Crystal record: K2NaV3F12 (R-3m)

The starting structure is that of Cs2LiV3F12 (R-3m), with Cs replaced by K, and Li replaced by Na.

VASP relaxed the atoms and the lattice in PBE+U, with PBE PAW potentials (F, Na_pv, K_sv, V_pv), a 520 eV cutoff, Gaussian smearing of 0.05 eV, U = 3.25 eV on V d and 4×4×4 k-points along the computed cell's own vectors. r2SCAN was run once at that geometry, with no U, from the same starting spins. The spins are collinear and spin–orbit coupling is left out, so no moment has an orbital part. An atom's moment is the part within a sphere round it, so the atoms' moments needn't add up to the cell's. In a test, such moments on V to Ni lay typically 0.2 to 0.4 μB from measured ordered moments. In a test, a search of spin orders like the one below ended with antiparallel spins for three in four known antiferromagnets, and with parallel ones for seven in eight ferromagnets.

Computing times, on virtual CPUs of a shared Intel Xeon server
Method | k-points | Work | Runs | Total CPU time
PBE+U (VASP) | 4×4×4 | 1 cell of 18 atoms, relaxed | 3 | 98 min
r2SCAN (VASP) | 4×4×4 | 1 cell of 18 atoms, fixed geometry | 1 | 84 min
A total includes any relaxation, mostly from another method's geometry, and further runs for band edges, spin states, other properties or references, whose cells and meshes can differ.

The PBE+U formation energy is against the pure elements, each relaxed by the same method but with no U on V. It includes the fitted corrections of Wang et al. (2021) that the Materials Project uses: −0.462 eV for each F and −1.700 eV for each V. In a test on known compounds, such values lay typically 0.05 eV per atom from measured enthalpies, and over 0.18 in one case of ten. It doesn't show whether the crystal is stable against other compounds.

The crystal is trigonal, R-3m (No. 166, hexagonal axes), with a = 7.616 Å, c = 17.772 Å. These and the sites are of the conventional cell, and the computed one has 18 atoms.

Element | Site | Position | Spin moment in PBE+U (μB) | Spin moment in r2SCAN (μB)
F | 18h | 0.1285, 0.2571, 0.1658 | 0.00 | 0.00
F | 18h | 0.3343, 0.1672, 0.0584 | 0.00 | 0.00
Na | 3a | 0, 0, 0 | 0.00 | 0.00
K | 6c | 0, 0, 0.3644 | 0.00 | 0.00
V | 9d | 0, 1/2, 1/2 | 1.90 | 1.89

Property | Method and value
Net spin moment of the 18-atom cell | PBE+U gives 6.00 μB, r2SCAN gives 6.00 μB
Formation energy | PBE+U gives −3.208 eV/atom
Volume | PBE+U gives 16.53 Å³ per atom

In PBE+U the state given has parallel spins, and a gap at the computed k-points. Its spins started with sizes of 3 μB on V. The crystal was first relaxed from a start with parallel spins, and one other pattern of signs was then tried at that geometry. The first state is the one given. The other had antiparallel spins that don't cancel, with a net moment of 2.00 μB for this cell, and lay 5 meV per atom of V above it. So small a difference leaves the true order open. The relaxation kept the symmetry of the atoms and their starting spins. Any distortions of under 0.02 Å were then averaged out.